Relaxed structures: BaN6

In BaN6, a fraction x of the Ba atoms was replaced by Mg. Every composition used one cell of 14 atoms with 2 of these sites, and the atoms and the lattice relaxed.

BaN6 (Fddd), relaxed in r2SCAN (our DFT code):
{"group": "Fddd", "origin": 2, "cell": {"a": 6.359, "b": 12.169, "c": 12.473}, "sites": [["Ba", "8b", 0.125, 0.125, 0.625], ["N", "16g", 0.125, 0.125, 0.0008], ["N", "32h", 0.013, 0.3111, 0.4984]]}

BaN6 (Fddd), relaxed in LDA (GPAW):
{"group": "Fddd", "origin": 2, "cell": {"a": 6.27, "b": 11.774, "c": 11.988}, "sites": [["Ba", "8a", 0.125, 0.125, 0.125], ["N", "16f", 0.125, 0.0014, 0.625], ["N", "32h", 0.0133, 0.2523, 0.9406]]}

BaN6 (Fddd), relaxed in r2SCAN-L (VASP):
{"group": "Fddd", "origin": 2, "cell": {"a": 6.351, "b": 12.149, "c": 12.32}, "sites": [["Ba", "8b", 0.125, 0.125, 0.625], ["N", "16g", 0.125, 0.125, 0.0009], ["N", "32h", 0.0139, 0.3102, 0.4982]]}

BaN6 (Fddd), relaxed in HISS (our DFT code):
{"group": "Fddd", "origin": 2, "cell": {"a": 6.345, "b": 12.071, "c": 12.654}, "sites": [["Ba", "8b", 0.125, 0.125, 0.625], ["N", "16g", 0.125, 0.125, 0.2503], ["N", "32h", 0.0147, 0.3136, 0.4997]]}

BaN6 (Fddd), relaxed in PBEsol+D3 (SIESTA):
{"group": "Fddd", "origin": 2, "cell": {"a": 6.314, "b": 11.992, "c": 12.184}, "sites": [["Ba", "8a", 0.125, 0.125, 0.125], ["N", "16f", 0.125, 0.2509, 0.625], ["N", "32h", 0.0186, 0.2502, 0.9404]]}

BaMgN12 (F222), unstable to distortion according to a learned potential, relaxed in PBEsol (our DFT code):
{"group": "F222", "cell": {"a": 5.724, "b": 11.36, "c": 11.901}, "sites": [["Ba", "4b", 0, 0, 0.5], ["Mg", "4d", 0.25, 0.25, 0.75], ["N", "8g", 0, 0, 0.1446], ["N", "8h", 0.25, 0.25, 0.1367], ["N", "16k", 0.076, 0.195, 0.362], ["N", "16k", 0.1387, 0.0767, 0.8573]]}

BaMgN12 (F222), unstable to distortion according to a learned potential, relaxed in LDA (GPAW):
{"group": "F222", "cell": {"a": 5.634, "b": 11.262, "c": 11.472}, "sites": [["Ba", "4b", 0, 0, 0.5], ["Mg", "4d", 0.25, 0.25, 0.75], ["N", "8g", 0, 0, 0.1445], ["N", "8h", 0.25, 0.25, 0.1358], ["N", "16k", 0.0752, 0.1942, 0.3623], ["N", "16k", 0.1339, 0.0798, 0.8574]]}

BaMgN12 (F222), unstable to distortion according to a learned potential, relaxed in r2SCAN+D4+SOC (our DFT code):
{"group": "F222", "cell": {"a": 5.689, "b": 11.478, "c": 11.912}, "sites": [["Ba", "4b", 0, 0, 0.5], ["Mg", "4d", 0.25, 0.25, 0.75], ["N", "8g", 0, 0, 0.1449], ["N", "8h", 0.25, 0.25, 0.1366], ["N", "16k", 0.0771, 0.1948, 0.3618], ["N", "16k", 0.1344, 0.0776, 0.8572]]}

BaMgN12 (F222), unstable to distortion according to a learned potential, relaxed in r2SCAN-L (VASP):
{"group": "F222", "cell": {"a": 5.697, "b": 11.443, "c": 11.913}, "sites": [["Ba", "4b", 0, 0, 0.5], ["Mg", "4d", 0.25, 0.25, 0.75], ["N", "8g", 0, 0, 0.1454], ["N", "8h", 0.25, 0.25, 0.137], ["N", "16k", 0.0749, 0.1948, 0.3614], ["N", "16k", 0.1361, 0.0782, 0.8569]]}

BaMgN12 (F222), unstable to distortion according to a learned potential, relaxed in HISS (our DFT code):
{"group": "F222", "cell": {"a": 5.694, "b": 11.397, "c": 12.126}, "sites": [["Ba", "4b", 0, 0, 0.5], ["Mg", "4d", 0.25, 0.25, 0.75], ["N", "8g", 0, 0, 0.146], ["N", "8h", 0.25, 0.25, 0.1382], ["N", "16k", 0.0797, 0.1951, 0.3608], ["N", "16k", 0.1355, 0.0755, 0.856]]}

BaMgN12 (F222), unstable to distortion according to a learned potential, relaxed in HSE06 (our DFT code):
{"group": "F222", "cell": {"a": 5.714, "b": 11.487, "c": 12.199}, "sites": [["Ba", "4b", 0, 0, 0.5], ["Mg", "4d", 0.25, 0.25, 0.75], ["N", "8g", 0, 0, 0.1455], ["N", "8h", 0.25, 0.25, 0.1377], ["N", "16k", 0.0775, 0.1962, 0.3613], ["N", "16k", 0.1379, 0.0748, 0.8565]]}

BaMgN12 (F222), unstable to distortion according to a learned potential, relaxed in PBEsol+D3 (SIESTA):
{"group": "F222", "cell": {"a": 5.75, "b": 11.481, "c": 11.685}, "sites": [["Ba", "4b", 0, 0, 0.5], ["Mg", "4d", 0.25, 0.25, 0.75], ["N", "8g", 0, 0, 0.1444], ["N", "8h", 0.25, 0.25, 0.1345], ["N", "16k", 0.0711, 0.1954, 0.3642], ["N", "16k", 0.1405, 0.0783, 0.8583]]}
